Relaxed structures: ZrNi2Si2

In ZrNi2Si2, one Zr atom in 8 was replaced by Hf or W. All runs used one cell of 40 atoms, in which the atoms and the lattice relaxed.

ZrNi2Si2 (P4/nmm), relaxed in PBEsol (VASP):
{"group": "P4/nmm", "origin": 2, "cell": {"a": 3.81, "c": 9.217}, "sites": [["Ni", "2a", 0.25, 0.75, 0], ["Ni", "2c", 0.25, 0.25, 0.6271], ["Si", "2b", 0.25, 0.75, 0.5], ["Si", "2c", 0.25, 0.25, 0.8667], ["Zr", "2c", 0.25, 0.25, 0.2518]]}

Hf substituting for Zr in ZrNi2Si2 (P4/nmm), 1 in 8, relaxed in r2SCAN (VASP):
{"group": "I4mm", "cell": {"a": 7.611, "c": 18.601}, "sites": [["Hf", "2a", 0, 0, 0.124], ["Ni", "2a", 0, 0, 0.3149], ["Ni", "2a", 0, 0, 0.8133], ["Ni", "4b", 0, 0.5, 0.3138], ["Ni", "8c", 0.2488, 0.2488, 0.1858], ["Ni", "8d", 0, 0.2491, 0.0001], ["Ni", "8d", 0, 0.2506, 0.5003], ["Si", "2a", 0, 0, 0.4341], ["Si", "2a", 0, 0, 0.9327], ["Si", "4b", 0, 0.5, 0.4333], ["Si", "8c", 0.2496, 0.2496, 0.0668], ["Si", "8d", 0, 0.249, 0.2501], ["Si", "8d", 0, 0.2504, 0.7496], ["Zr", "2a", 0, 0, 0.6256], ["Zr", "4b", 0, 0.5, 0.1254], ["Zr", "8c", 0.25, 0.25, 0.3747]]}

Hf substituting for Zr in ZrNi2Si2 (P4/nmm), 1 in 8, relaxed in PBEsol (VASP):
{"group": "I4mm", "cell": {"a": 7.599, "c": 18.503}, "sites": [["Hf", "2a", 0, 0, 0.1242], ["Ni", "2a", 0, 0, 0.3149], ["Ni", "2a", 0, 0, 0.8133], ["Ni", "4b", 0, 0.5, 0.3138], ["Ni", "8c", 0.2489, 0.2489, 0.1859], ["Ni", "8d", 0, 0.2491, 0.0002], ["Ni", "8d", 0, 0.2506, 0.5003], ["Si", "2a", 0, 0, 0.434], ["Si", "2a", 0, 0, 0.9327], ["Si", "4b", 0, 0.5, 0.4333], ["Si", "8c", 0.2498, 0.2498, 0.0668], ["Si", "8d", 0, 0.2491, 0.2502], ["Si", "8d", 0, 0.2504, 0.7496], ["Zr", "2a", 0, 0, 0.6259], ["Zr", "4b", 0, 0.5, 0.1257], ["Zr", "8c", 0.25, 0.25, 0.3744]]}

W substituting for Zr in ZrNi2Si2 (P4/nmm), 1 in 8, relaxed in r2SCAN (VASP):
{"group": "I4mm", "cell": {"a": 7.449, "c": 19.223}, "sites": [["Ni", "2a", 0, 0, 0.3221], ["Ni", "2a", 0, 0, 0.8121], ["Ni", "4b", 0, 0.5, 0.3175], ["Ni", "8c", 0.2433, 0.2433, 0.183], ["Ni", "8d", 0, 0.245, 0.9983], ["Ni", "8d", 0, 0.2522, 0.5033], ["Si", "2a", 0, 0, 0.4372], ["Si", "2a", 0, 0, 0.9284], ["Si", "4b", 0, 0.5, 0.4339], ["Si", "8c", 0.2442, 0.2442, 0.0679], ["Si", "8d", 0, 0.2457, 0.2515], ["Si", "8d", 0, 0.2536, 0.7478], ["W", "2a", 0, 0, 0.1125], ["Zr", "2a", 0, 0, 0.6246], ["Zr", "4b", 0, 0.5, 0.1234], ["Zr", "8c", 0.2481, 0.2481, 0.3766]]}

W substituting for Zr in ZrNi2Si2 (P4/nmm), 1 in 8, relaxed in PBEsol (VASP):
{"group": "I4mm", "cell": {"a": 7.451, "c": 19.05}, "sites": [["Ni", "2a", 0, 0, 0.322], ["Ni", "2a", 0, 0, 0.812], ["Ni", "4b", 0, 0.5, 0.317], ["Ni", "8c", 0.2439, 0.2439, 0.1831], ["Ni", "8d", 0, 0.2453, 0.9985], ["Ni", "8d", 0, 0.2523, 0.5031], ["Si", "2a", 0, 0, 0.4372], ["Si", "2a", 0, 0, 0.9285], ["Si", "4b", 0, 0.5, 0.4337], ["Si", "8c", 0.2445, 0.2445, 0.0678], ["Si", "8d", 0, 0.2453, 0.2514], ["Si", "8d", 0, 0.2533, 0.7478], ["W", "2a", 0, 0, 0.1151], ["Zr", "2a", 0, 0, 0.6253], ["Zr", "4b", 0, 0.5, 0.1242], ["Zr", "8c", 0.2483, 0.2483, 0.3758]]}
